Relaxed structures: Pt2Ni2Cu2Al9

One point defect at a time was put into Pt2Ni2Cu2Al9: Pt vacancy (site 1 of 2); Ni interstitial. The perfect cell has 45 atoms. Its lattice was held, and the atoms relaxed.

Pt2Ni2Cu2Al9 (P3m1), relaxed in r2SCAN (VASP):
{"group": "P3m1", "cell": {"a": 4.133, "c": 14.972}, "sites": [["Al", "1a", 0, 0, 0.3405], ["Al", "1a", 0, 0, 0.6664], ["Al", "1a", 0, 0, 0.9991], ["Al", "1b", "1/3", "2/3", 0.1173], ["Al", "1b", "1/3", "2/3", 0.4599], ["Al", "1b", "1/3", "2/3", 0.7777], ["Al", "1c", "2/3", "1/3", 0.2152], ["Al", "1c", "2/3", "1/3", 0.5568], ["Al", "1c", "2/3", "1/3", 0.8734], ["Cu", "1b", "1/3", "2/3", 0.2815], ["Cu", "1b", "1/3", "2/3", 0.9428], ["Ni", "1b", "1/3", "2/3", 0.6195], ["Ni", "1c", "2/3", "1/3", 0.7155], ["Pt", "1c", "2/3", "1/3", 0.0478], ["Pt", "1c", "2/3", "1/3", 0.3867]]}

Pt2Ni2Cu2Al9 (P3m1), relaxed in PBEsol (VASP):
{"group": "P3m1", "cell": {"a": 4.13, "c": 14.97}, "sites": [["Al", "1a", 0, 0, 0.0011], ["Al", "1a", 0, 0, 0.3336], ["Al", "1a", 0, 0, 0.6597], ["Al", "1b", "1/3", "2/3", 0.222], ["Al", "1b", "1/3", "2/3", 0.5399], ["Al", "1b", "1/3", "2/3", 0.8823], ["Al", "1c", "2/3", "1/3", 0.1268], ["Al", "1c", "2/3", "1/3", 0.4434], ["Al", "1c", "2/3", "1/3", 0.785], ["Cu", "1b", "1/3", "2/3", 0.0566], ["Cu", "1b", "1/3", "2/3", 0.7179], ["Ni", "1b", "1/3", "2/3", 0.3802], ["Ni", "1c", "2/3", "1/3", 0.2849], ["Pt", "1c", "2/3", "1/3", 0.6137], ["Pt", "1c", "2/3", "1/3", 0.9527]]}

Pt2Ni2Cu2Al9 (P3m1), relaxed in SG4 (VASP):
{"group": "P3m1", "cell": {"a": 4.129, "c": 14.965}, "sites": [["Al", "1a", 0, 0, 0.0009], ["Al", "1a", 0, 0, 0.3337], ["Al", "1a", 0, 0, 0.6596], ["Al", "1b", "1/3", "2/3", 0.2217], ["Al", "1b", "1/3", "2/3", 0.54], ["Al", "1b", "1/3", "2/3", 0.8821], ["Al", "1c", "2/3", "1/3", 0.1269], ["Al", "1c", "2/3", "1/3", 0.4439], ["Al", "1c", "2/3", "1/3", 0.7853], ["Cu", "1b", "1/3", "2/3", 0.0559], ["Cu", "1b", "1/3", "2/3", 0.7173], ["Ni", "1b", "1/3", "2/3", 0.38], ["Ni", "1c", "2/3", "1/3", 0.2853], ["Pt", "1c", "2/3", "1/3", 0.6143], ["Pt", "1c", "2/3", "1/3", 0.9532]]}

A neutral Pt vacancy (site 1 of 2) in Pt2Ni2Cu2Al9 (P3m1), 45-atom cell, relaxed in r2SCAN (VASP):
{"group": "P31m", "cell": {"a": 7.159, "c": 14.972}, "sites": [["Al", "1a", 0, 0, 0.2058], ["Al", "1a", 0, 0, 0.5568], ["Al", "1a", 0, 0, 0.8819], ["Al", "2b", "1/3", "2/3", 0.2148], ["Al", "2b", "1/3", "2/3", 0.5567], ["Al", "2b", "1/3", "2/3", 0.8737], ["Al", "3c", 0, 0.3324, 0.4594], ["Al", "3c", 0, 0.3325, 0.7785], ["Al", "3c", 0, 0.3348, 0.116], ["Al", "3c", 0, 0.6662, 0.3402], ["Al", "3c", 0, 0.6672, 0.667], ["Al", "3c", 0, 0.6896, 0.0012], ["Cu", "3c", 0, 0.3332, 0.2804], ["Cu", "3c", 0, 0.3378, 0.9443], ["Ni", "1a", 0, 0, 0.7175], ["Ni", "2b", "1/3", "2/3", 0.7155], ["Ni", "3c", 0, 0.3333, 0.6195], ["Pt", "1a", 0, 0, 0.3837], ["Pt", "2b", "1/3", "2/3", 0.047], ["Pt", "2b", "1/3", "2/3", 0.3861]]}

A neutral Pt vacancy (site 1 of 2) in Pt2Ni2Cu2Al9 (P3m1), 45-atom cell, relaxed in PBEsol (VASP):
{"group": "P31m", "cell": {"a": 7.153, "c": 14.97}, "sites": [["Al", "1a", 0, 0, 0.2048], ["Al", "1a", 0, 0, 0.5565], ["Al", "1a", 0, 0, 0.8818], ["Al", "2b", "1/3", "2/3", 0.2146], ["Al", "2b", "1/3", "2/3", 0.5564], ["Al", "2b", "1/3", "2/3", 0.8735], ["Al", "3c", 0, 0.3322, 0.7787], ["Al", "3c", 0, 0.3323, 0.4595], ["Al", "3c", 0, 0.3361, 0.1164], ["Al", "3c", 0, 0.6663, 0.3397], ["Al", "3c", 0, 0.6671, 0.6669], ["Al", "3c", 0, 0.6923, 0.0023], ["Cu", "3c", 0, 0.3329, 0.2809], ["Cu", "3c", 0, 0.3394, 0.9448], ["Ni", "1a", 0, 0, 0.7173], ["Ni", "2b", "1/3", "2/3", 0.7151], ["Ni", "3c", 0, 0.3332, 0.6197], ["Pt", "1a", 0, 0, 0.383], ["Pt", "2b", "1/3", "2/3", 0.0462], ["Pt", "2b", "1/3", "2/3", 0.3856]]}

A neutral Pt vacancy (site 1 of 2) in Pt2Ni2Cu2Al9 (P3m1), 45-atom cell, relaxed in SG4 (VASP):
{"group": "P31m", "cell": {"a": 7.151, "c": 14.965}, "sites": [["Al", "1a", 0, 0, 0.204], ["Al", "1a", 0, 0, 0.556], ["Al", "1a", 0, 0, 0.8818], ["Al", "2b", "1/3", "2/3", 0.2143], ["Al", "2b", "1/3", "2/3", 0.5559], ["Al", "2b", "1/3", "2/3", 0.8733], ["Al", "3c", 0, 0.3321, 0.7789], ["Al", "3c", 0, 0.3323, 0.4593], ["Al", "3c", 0, 0.3373, 0.1166], ["Al", "3c", 0, 0.6663, 0.3398], ["Al", "3c", 0, 0.6671, 0.6668], ["Al", "3c", 0, 0.694, 0.0034], ["Cu", "3c", 0, 0.3327, 0.2814], ["Cu", "3c", 0, 0.3406, 0.9453], ["Ni", "1a", 0, 0, 0.7169], ["Ni", "2b", "1/3", "2/3", 0.7146], ["Ni", "3c", 0, 0.3331, 0.6199], ["Pt", "1a", 0, 0, 0.3823], ["Pt", "2b", "1/3", "2/3", 0.0456], ["Pt", "2b", "1/3", "2/3", 0.385]]}

A neutral Ni interstitial in Pt2Ni2Cu2Al9 (P3m1), 45-atom cell, relaxed in r2SCAN (VASP):
{"group": "P31m", "cell": {"a": 7.159, "c": 14.972}, "sites": [["Al", "1a", 0, 0, 0.3367], ["Al", "1a", 0, 0, 0.6665], ["Al", "1a", 0, 0, 0.992], ["Al", "2b", "1/3", "2/3", 0.34], ["Al", "2b", "1/3", "2/3", 0.6667], ["Al", "2b", "1/3", "2/3", 0.9989], ["Al", "3c", 0, 0.3336, 0.8731], ["Al", "3c", 0, 0.3341, 0.5576], ["Al", "3c", 0, 0.338, 0.217], ["Al", "3c", 0, 0.6613, 0.1165], ["Al", "3c", 0, 0.6664, 0.7776], ["Al", "3c", 0, 0.668, 0.4604], ["Cu", "3c", 0, 0.6658, 0.9419], ["Cu", "3c", 0, 0.6677, 0.2818], ["Ni", "1a", 0, 0, 0.166], ["Ni", "3c", 0, 0.3329, 0.7157], ["Ni", "3c", 0, 0.6668, 0.62], ["Pt", "3c", 0, 0.3312, 0.0475], ["Pt", "3c", 0, 0.3322, 0.3886]]}

A neutral Ni interstitial in Pt2Ni2Cu2Al9 (P3m1), 45-atom cell, relaxed in PBEsol (VASP):
{"group": "P31m", "cell": {"a": 7.153, "c": 14.97}, "sites": [["Al", "1a", 0, 0, 0.3366], ["Al", "1a", 0, 0, 0.6665], ["Al", "1a", 0, 0, 0.9902], ["Al", "2b", "1/3", "2/3", 0.3401], ["Al", "2b", "1/3", "2/3", 0.6669], ["Al", "2b", "1/3", "2/3", 0.9991], ["Al", "3c", 0, 0.3342, 0.5574], ["Al", "3c", 0, 0.3343, 0.873], ["Al", "3c", 0, 0.3381, 0.2167], ["Al", "3c", 0, 0.6604, 0.1169], ["Al", "3c", 0, 0.6667, 0.778], ["Al", "3c", 0, 0.6679, 0.4606], ["Cu", "3c", 0, 0.6653, 0.9427], ["Cu", "3c", 0, 0.6677, 0.2824], ["Ni", "1a", 0, 0, 0.1641], ["Ni", "3c", 0, 0.3329, 0.7154], ["Ni", "3c", 0, 0.6668, 0.6204], ["Pt", "3c", 0, 0.33, 0.0471], ["Pt", "3c", 0, 0.332, 0.3881]]}

A neutral Ni interstitial in Pt2Ni2Cu2Al9 (P3m1), 45-atom cell, relaxed in SG4 (VASP):
{"group": "P31m", "cell": {"a": 7.151, "c": 14.965}, "sites": [["Al", "1a", 0, 0, 0.3369], ["Al", "1a", 0, 0, 0.6664], ["Al", "1a", 0, 0, 0.9888], ["Al", "2b", "1/3", "2/3", 0.3403], ["Al", "2b", "1/3", "2/3", 0.6668], ["Al", "2b", "1/3", "2/3", 0.9997], ["Al", "3c", 0, 0.3343, 0.5569], ["Al", "3c", 0, 0.3347, 0.873], ["Al", "3c", 0, 0.3383, 0.2165], ["Al", "3c", 0, 0.6598, 0.1171], ["Al", "3c", 0, 0.6669, 0.7783], ["Al", "3c", 0, 0.6679, 0.4606], ["Cu", "3c", 0, 0.6648, 0.9434], ["Cu", "3c", 0, 0.668, 0.283], ["Ni", "1a", 0, 0, 0.1628], ["Ni", "3c", 0, 0.3329, 0.7151], ["Ni", "3c", 0, 0.6668, 0.6206], ["Pt", "3c", 0, 0.3291, 0.0468], ["Pt", "3c", 0, 0.3321, 0.3876]]}
